Relaxed structures: MgPb3Sn2Se6

A uniaxial stress strained MgPb3Sn2Se6 along [11-20]. Positive strain is tensile. The atoms and the rest of the lattice relaxed, so that the only stress is the imposed one.

MgPb3Sn2Se6 (P3m1), -2% uniaxial strain along [11-20], relaxed in r2SCAN (VASP):
{"group": "Cm", "cell": {"a": 7.386, "b": 4.158, "c": 21.136, "beta": 90.43}, "sites": [["Mg", "2a", 0.4998, 0.5, 0.0013], ["Pb", "2a", 0.1654, 0.5, 0.6678], ["Pb", "2a", 0.1688, 0.5, 0.16], ["Pb", "2a", 0.3309, 0, 0.8428], ["Se", "2a", 0.0025, 0, 0.2482], ["Se", "2a", 0.1623, 0.5, 0.9333], ["Se", "2a", 0.1677, 0.5, 0.4141], ["Se", "2a", 0.3329, 0, 0.5795], ["Se", "2a", 0.3378, 0, 0.0699], ["Se", "2a", 0.4976, 0.5, 0.7554], ["Sn", "2a", 0.3344, 0, 0.3307], ["Sn", "2a", 0.4998, 0.5, 0.497]]}

MgPb3Sn2Se6 (P3m1), -2% uniaxial strain along [11-20], relaxed in PBEsol (VASP):
{"group": "Cm", "cell": {"a": 7.317, "b": 4.119, "c": 20.873, "beta": 90.52}, "sites": [["Mg", "2a", 0.4998, 0.5, 0.0013], ["Pb", "2a", 0.1657, 0.5, 0.6677], ["Pb", "2a", 0.1686, 0.5, 0.1603], ["Pb", "2a", 0.3313, 0, 0.8425], ["Se", "2a", 0.0017, 0, 0.2485], ["Se", "2a", 0.1636, 0.5, 0.933], ["Se", "2a", 0.1674, 0.5, 0.4141], ["Se", "2a", 0.333, 0, 0.5793], ["Se", "2a", 0.3364, 0, 0.0702], ["Se", "2a", 0.4982, 0.5, 0.7552], ["Sn", "2a", 0.3344, 0, 0.3309], ["Sn", "2a", 0.5, 0.5, 0.4969]]}

MgPb3Sn2Se6 (P3m1), -2% uniaxial strain along [11-20], relaxed in LDA (CP2K):
{"group": "Cm", "cell": {"a": 7.24, "b": 4.076, "c": 20.588, "beta": 90.51}, "sites": [["Mg", "2a", 0.4998, 0.5, 0.0017], ["Pb", "2a", 0.1659, 0.5, 0.6683], ["Pb", "2a", 0.1682, 0.5, 0.161], ["Pb", "2a", 0.3316, 0, 0.8414], ["Se", "2a", 0.0015, 0, 0.2478], ["Se", "2a", 0.1636, 0.5, 0.9307], ["Se", "2a", 0.1674, 0.5, 0.4142], ["Se", "2a", 0.3331, 0, 0.5802], ["Se", "2a", 0.3362, 0, 0.0715], ["Se", "2a", 0.4983, 0.5, 0.7545], ["Sn", "2a", 0.0001, 0, 0.4978], ["Sn", "2a", 0.3342, 0, 0.3309]]}

MgPb3Sn2Se6 (P3m1), -1% uniaxial strain along [11-20], relaxed in r2SCAN (VASP):
{"group": "Cm", "cell": {"a": 7.366, "b": 4.2, "c": 21.062, "beta": 90.21}, "sites": [["Mg", "2a", 0.4999, 0.5, 0.0013], ["Pb", "2a", 0.166, 0.5, 0.6678], ["Pb", "2a", 0.1677, 0.5, 0.16], ["Pb", "2a", 0.3321, 0, 0.8428], ["Se", "2a", 0.0012, 0, 0.2482], ["Se", "2a", 0.1645, 0.5, 0.9333], ["Se", "2a", 0.1672, 0.5, 0.4141], ["Se", "2a", 0.3331, 0, 0.5795], ["Se", "2a", 0.3356, 0, 0.0699], ["Se", "2a", 0.4988, 0.5, 0.7554], ["Sn", "2a", 0.3338, 0, 0.3308], ["Sn", "2a", 0.4999, 0.5, 0.497]]}

MgPb3Sn2Se6 (P3m1), -1% uniaxial strain along [11-20], relaxed in PBEsol (VASP):
{"group": "Cm", "cell": {"a": 7.298, "b": 4.161, "c": 20.791, "beta": 90.26}, "sites": [["Mg", "2a", 0.4999, 0.5, 0.0013], ["Pb", "2a", 0.1662, 0.5, 0.6677], ["Pb", "2a", 0.1676, 0.5, 0.1604], ["Pb", "2a", 0.3323, 0, 0.8425], ["Se", "2a", 0.0009, 0, 0.2485], ["Se", "2a", 0.1651, 0.5, 0.933], ["Se", "2a", 0.167, 0.5, 0.4141], ["Se", "2a", 0.3332, 0, 0.5793], ["Se", "2a", 0.3349, 0, 0.0702], ["Se", "2a", 0.4991, 0.5, 0.7552], ["Sn", "2a", 0.3339, 0, 0.3309], ["Sn", "2a", 0.5, 0.5, 0.4969]]}

MgPb3Sn2Se6 (P3m1), -1% uniaxial strain along [11-20], relaxed in LDA (CP2K):
{"group": "Cm", "cell": {"a": 7.223, "b": 4.118, "c": 20.51, "beta": 90.25}, "sites": [["Mg", "2a", 0.5, 0.5, 0.0017], ["Pb", "2a", 0.1663, 0.5, 0.6683], ["Pb", "2a", 0.1675, 0.5, 0.1611], ["Pb", "2a", 0.3325, 0, 0.8414], ["Se", "2a", 0.0008, 0, 0.2478], ["Se", "2a", 0.1651, 0.5, 0.9306], ["Se", "2a", 0.167, 0.5, 0.4142], ["Se", "2a", 0.3332, 0, 0.5802], ["Se", "2a", 0.3348, 0, 0.0715], ["Se", "2a", 0.4992, 0.5, 0.7545], ["Sn", "2a", 0, 0, 0.4978], ["Sn", "2a", 0.3338, 0, 0.3309]]}

MgPb3Sn2Se6 (P3m1), +1% uniaxial strain along [11-20], relaxed in r2SCAN (VASP):
{"group": "Cm", "cell": {"a": 7.326, "b": 4.285, "c": 20.914, "beta": 90.21}, "sites": [["Mg", "2a", 0.4999, 0.5, 0.0013], ["Pb", "2a", 0.1654, 0.5, 0.8427], ["Pb", "2a", 0.3327, 0, 0.6678], ["Pb", "2a", 0.3344, 0, 0.1601], ["Se", "2a", 0.0013, 0, 0.2482], ["Se", "2a", 0.1665, 0.5, 0.5796], ["Se", "2a", 0.1691, 0.5, 0.0699], ["Se", "2a", 0.331, 0, 0.9332], ["Se", "2a", 0.3339, 0, 0.4141], ["Se", "2a", 0.4987, 0.5, 0.7554], ["Sn", "2a", 0.1672, 0.5, 0.3308], ["Sn", "2a", 0.4999, 0.5, 0.497]]}

MgPb3Sn2Se6 (P3m1), +1% uniaxial strain along [11-20], relaxed in PBEsol (VASP):
{"group": "Cm", "cell": {"a": 7.261, "b": 4.245, "c": 20.63, "beta": 90.24}, "sites": [["Mg", "2a", 0.4999, 0.5, 0.0013], ["Pb", "2a", 0.1656, 0.5, 0.8425], ["Pb", "2a", 0.3328, 0, 0.6677], ["Pb", "2a", 0.3343, 0, 0.1605], ["Se", "2a", 0.0009, 0, 0.2484], ["Se", "2a", 0.1665, 0.5, 0.5794], ["Se", "2a", 0.1682, 0.5, 0.0702], ["Se", "2a", 0.3317, 0, 0.9329], ["Se", "2a", 0.3337, 0, 0.4141], ["Se", "2a", 0.4991, 0.5, 0.7552], ["Sn", "2a", 0, 0, 0.4969], ["Sn", "2a", 0.1672, 0.5, 0.331]]}

MgPb3Sn2Se6 (P3m1), +1% uniaxial strain along [11-20], relaxed in LDA (CP2K):
{"group": "Cm", "cell": {"a": 7.187, "b": 4.201, "c": 20.358, "beta": 90.24}, "sites": [["Mg", "2a", 0.0001, 0, 0.0009], ["Pb", "2a", 0.1658, 0.5, 0.8411], ["Pb", "2a", 0.3329, 0, 0.6683], ["Pb", "2a", 0.3341, 0, 0.1609], ["Se", "2a", 0.0008, 0, 0.248], ["Se", "2a", 0.1665, 0.5, 0.5806], ["Se", "2a", 0.1682, 0.5, 0.0715], ["Se", "2a", 0.3318, 0, 0.9306], ["Se", "2a", 0.3337, 0, 0.4145], ["Se", "2a", 0.4991, 0.5, 0.7547], ["Sn", "2a", 0.167, 0.5, 0.3309], ["Sn", "2a", 0.5, 0.5, 0.4979]]}

MgPb3Sn2Se6 (P3m1), +2% uniaxial strain along [11-20], relaxed in r2SCAN (VASP):
{"group": "Cm", "cell": {"a": 7.307, "b": 4.327, "c": 20.844, "beta": 90.39}, "sites": [["Mg", "2a", 0.4999, 0.5, 0.0013], ["Pb", "2a", 0.1642, 0.5, 0.8426], ["Pb", "2a", 0.332, 0, 0.6678], ["Pb", "2a", 0.3355, 0, 0.1602], ["Se", "2a", 0.0027, 0, 0.2482], ["Se", "2a", 0.1663, 0.5, 0.5796], ["Se", "2a", 0.1715, 0.5, 0.07], ["Se", "2a", 0.3286, 0, 0.9331], ["Se", "2a", 0.3345, 0, 0.4141], ["Se", "2a", 0.4974, 0.5, 0.7553], ["Sn", "2a", 0.1676, 0.5, 0.3308], ["Sn", "2a", 0.4998, 0.5, 0.497]]}

MgPb3Sn2Se6 (P3m1), +2% uniaxial strain along [11-20], relaxed in PBEsol (VASP):
{"group": "Cm", "cell": {"a": 7.243, "b": 4.287, "c": 20.551, "beta": 90.48}, "sites": [["Mg", "2a", 0.4998, 0.5, 0.0013], ["Pb", "2a", 0.1645, 0.5, 0.8424], ["Pb", "2a", 0.3323, 0, 0.6676], ["Pb", "2a", 0.3353, 0, 0.1605], ["Se", "2a", 0.0018, 0, 0.2484], ["Se", "2a", 0.1664, 0.5, 0.5794], ["Se", "2a", 0.1699, 0.5, 0.0702], ["Se", "2a", 0.33, 0, 0.9329], ["Se", "2a", 0.3341, 0, 0.4141], ["Se", "2a", 0.4981, 0.5, 0.7551], ["Sn", "2a", 0, 0, 0.4969], ["Sn", "2a", 0.1678, 0.5, 0.331]]}

MgPb3Sn2Se6 (P3m1), +2% uniaxial strain along [11-20], relaxed in LDA (CP2K):
{"group": "Cm", "cell": {"a": 7.17, "b": 4.243, "c": 20.282, "beta": 90.46}, "sites": [["Mg", "2a", 0.0001, 0, 0.0001], ["Pb", "2a", 0.1649, 0.5, 0.8408], ["Pb", "2a", 0.3324, 0, 0.6682], ["Pb", "2a", 0.3349, 0, 0.1607], ["Se", "2a", 0.0016, 0, 0.2482], ["Se", "2a", 0.1663, 0.5, 0.5811], ["Se", "2a", 0.17, 0.5, 0.0716], ["Se", "2a", 0.3304, 0, 0.9306], ["Se", "2a", 0.334, 0, 0.4149], ["Se", "2a", 0.4982, 0.5, 0.7549], ["Sn", "2a", 0.1673, 0.5, 0.3309], ["Sn", "2a", 0.4998, 0.5, 0.498]]}

MgPb3Sn2Se6 (P3m1), +2% uniaxial strain along [11-20], other dimensions held, relaxed in r2SCAN (VASP):
{"group": "Cm", "cell": {"a": 7.348, "b": 4.327, "c": 20.998, "beta": 90.0}, "sites": [["Mg", "2a", 0.4999, 0.5, 0.9988], ["Pb", "2a", 0.1647, 0.5, 0.1575], ["Pb", "2a", 0.3322, 0, 0.3322], ["Pb", "2a", 0.3349, 0, 0.8398], ["Se", "2a", 0.0029, 0, 0.7517], ["Se", "2a", 0.1664, 0.5, 0.4203], ["Se", "2a", 0.1719, 0.5, 0.9299], ["Se", "2a", 0.3285, 0, 0.067], ["Se", "2a", 0.3346, 0, 0.5859], ["Se", "2a", 0.4975, 0.5, 0.2447], ["Sn", "2a", 0.1671, 0.5, 0.6692], ["Sn", "2a", 0.4995, 0.5, 0.503]]}

MgPb3Sn2Se6 (P3m1), +2% uniaxial strain along [11-20], other dimensions held, relaxed in PBEsol (VASP):
{"group": "Cm", "cell": {"a": 7.279, "b": 4.287, "c": 20.715, "beta": 90.0}, "sites": [["Mg", "2a", 0.4999, 0.5, 0.9987], ["Pb", "2a", 0.1647, 0.5, 0.1577], ["Pb", "2a", 0.3323, 0, 0.3323], ["Pb", "2a", 0.3352, 0, 0.8395], ["Se", "2a", 0.0022, 0, 0.7516], ["Se", "2a", 0.1662, 0.5, 0.4205], ["Se", "2a", 0.1706, 0.5, 0.9297], ["Se", "2a", 0.3295, 0, 0.0673], ["Se", "2a", 0.3342, 0, 0.5859], ["Se", "2a", 0.4978, 0.5, 0.2449], ["Sn", "2a", 0.1675, 0.5, 0.669], ["Sn", "2a", 0.4999, 0.5, 0.503]]}

MgPb3Sn2Se6 (P3m1), +2% uniaxial strain along [11-20], other dimensions held, relaxed in LDA (CP2K):
{"group": "Cm", "cell": {"a": 7.205, "b": 4.243, "c": 20.432, "beta": 90.0}, "sites": [["Mg", "2a", 0, 0, 0.9983], ["Pb", "2a", 0.1651, 0.5, 0.1588], ["Pb", "2a", 0.3326, 0, 0.3316], ["Pb", "2a", 0.3349, 0, 0.8387], ["Se", "2a", 0.002, 0, 0.7523], ["Se", "2a", 0.1662, 0.5, 0.4197], ["Se", "2a", 0.1704, 0.5, 0.9284], ["Se", "2a", 0.3292, 0, 0.0698], ["Se", "2a", 0.3342, 0, 0.5858], ["Se", "2a", 0.4978, 0.5, 0.2456], ["Sn", "2a", 0.0001, 0, 0.502], ["Sn", "2a", 0.1675, 0.5, 0.669]]}
